Relaxed structures: Nb2CS2

Hydrostatic pressure was applied to Nb2CS2. The atoms and the lattice relaxed at each pressure.

Nb2CS2 (P-3m1), relaxed in r2SCAN+D3(BJ) (VASP):
{"group": "P-3m1", "cell": {"a": 3.272, "c": 8.569}, "sites": [["C", "1a", 0, 0, 0], ["Nb", "2d", "1/3", "2/3", 0.1388], ["S", "2d", "1/3", "2/3", 0.6724]]}

Nb2CS2 (P-3m1), relaxed in rev-vdW-DF2 (Quantum ESPRESSO):
{"group": "P-3m1", "cell": {"a": 3.267, "c": 8.613}, "sites": [["C", "1a", 0, 0, 0], ["Nb", "2d", "1/3", "2/3", 0.1382], ["S", "2d", "1/3", "2/3", 0.6711]]}

Nb2CS2 (P-3m1), relaxed in BEEF-vdW (VASP):
{"group": "P-3m1", "cell": {"a": 3.286, "c": 9.053}, "sites": [["C", "1a", 0, 0, 0], ["Nb", "2d", "1/3", "2/3", 0.1315], ["S", "2d", "1/3", "2/3", 0.6876]]}

Nb2CS2 (P-3m1), relaxed in LDA (SIESTA):
{"group": "P-3m1", "cell": {"a": 3.232, "c": 8.429}, "sites": [["C", "1a", 0, 0, 0], ["Nb", "2d", "1/3", "2/3", 0.1406], ["S", "2d", "1/3", "2/3", 0.6656]]}

Nb2CS2 (P-3m1), at 0.5 GPa, relaxed in r2SCAN+D3(BJ) (VASP):
{"group": "P-3m1", "cell": {"a": 3.268, "c": 8.523}, "sites": [["C", "1a", 0, 0, 0], ["Nb", "2d", "1/3", "2/3", 0.1395], ["S", "2d", "1/3", "2/3", 0.6707]]}

Nb2CS2 (P-3m1), at 0.5 GPa, relaxed in rev-vdW-DF2 (Quantum ESPRESSO):
{"group": "P-3m1", "cell": {"a": 3.263, "c": 8.563}, "sites": [["C", "1a", 0, 0, 0], ["Nb", "2d", "1/3", "2/3", 0.139], ["S", "2d", "1/3", "2/3", 0.6692]]}

Nb2CS2 (P-3m1), at 0.5 GPa, relaxed in BEEF-vdW (VASP):
{"group": "P-3m1", "cell": {"a": 3.282, "c": 8.919}, "sites": [["C", "1a", 0, 0, 0], ["Nb", "2d", "1/3", "2/3", 0.1335], ["S", "2d", "1/3", "2/3", 0.683]]}

Nb2CS2 (P-3m1), at 0.5 GPa, relaxed in LDA (SIESTA):
{"group": "P-3m1", "cell": {"a": 3.228, "c": 8.39}, "sites": [["C", "1a", 0, 0, 0], ["Nb", "2d", "1/3", "2/3", 0.1412], ["S", "2d", "1/3", "2/3", 0.664]]}

Nb2CS2 (P-3m1), at 1 GPa, relaxed in r2SCAN+D3(BJ) (VASP):
{"group": "P-3m1", "cell": {"a": 3.265, "c": 8.484}, "sites": [["C", "1a", 0, 0, 0], ["Nb", "2d", "1/3", "2/3", 0.1401], ["S", "2d", "1/3", "2/3", 0.6693]]}

Nb2CS2 (P-3m1), at 1 GPa, relaxed in rev-vdW-DF2 (Quantum ESPRESSO):
{"group": "P-3m1", "cell": {"a": 3.26, "c": 8.519}, "sites": [["C", "1a", 0, 0, 0], ["Nb", "2d", "1/3", "2/3", 0.1397], ["S", "2d", "1/3", "2/3", 0.6676]]}

Nb2CS2 (P-3m1), at 1 GPa, relaxed in BEEF-vdW (VASP):
{"group": "P-3m1", "cell": {"a": 3.278, "c": 8.788}, "sites": [["C", "1a", 0, 0, 0], ["Nb", "2d", "1/3", "2/3", 0.1355], ["S", "2d", "1/3", "2/3", 0.6782]]}

Nb2CS2 (P-3m1), at 1 GPa, relaxed in LDA (SIESTA):
{"group": "P-3m1", "cell": {"a": 3.225, "c": 8.351}, "sites": [["C", "1a", 0, 0, 0], ["Nb", "2d", "1/3", "2/3", 0.1418], ["S", "2d", "1/3", "2/3", 0.6624]]}

Nb2CS2 (P-3m1), at 1.5 GPa, relaxed in r2SCAN+D3(BJ) (VASP):
{"group": "P-3m1", "cell": {"a": 3.261, "c": 8.449}, "sites": [["C", "1a", 0, 0, 0], ["Nb", "2d", "1/3", "2/3", 0.1407], ["S", "2d", "1/3", "2/3", 0.6679]]}

Nb2CS2 (P-3m1), at 1.5 GPa, relaxed in rev-vdW-DF2 (Quantum ESPRESSO):
{"group": "P-3m1", "cell": {"a": 3.256, "c": 8.481}, "sites": [["C", "1a", 0, 0, 0], ["Nb", "2d", "1/3", "2/3", 0.1403], ["S", "2d", "1/3", "2/3", 0.6661]]}

Nb2CS2 (P-3m1), at 1.5 GPa, relaxed in BEEF-vdW (VASP):
{"group": "P-3m1", "cell": {"a": 3.274, "c": 8.693}, "sites": [["C", "1a", 0, 0, 0], ["Nb", "2d", "1/3", "2/3", 0.137], ["S", "2d", "1/3", "2/3", 0.6747]]}

Nb2CS2 (P-3m1), at 1.5 GPa, relaxed in LDA (SIESTA):
{"group": "P-3m1", "cell": {"a": 3.221, "c": 8.321}, "sites": [["C", "1a", 0, 0, 0], ["Nb", "2d", "1/3", "2/3", 0.1423], ["S", "2d", "1/3", "2/3", 0.6612]]}
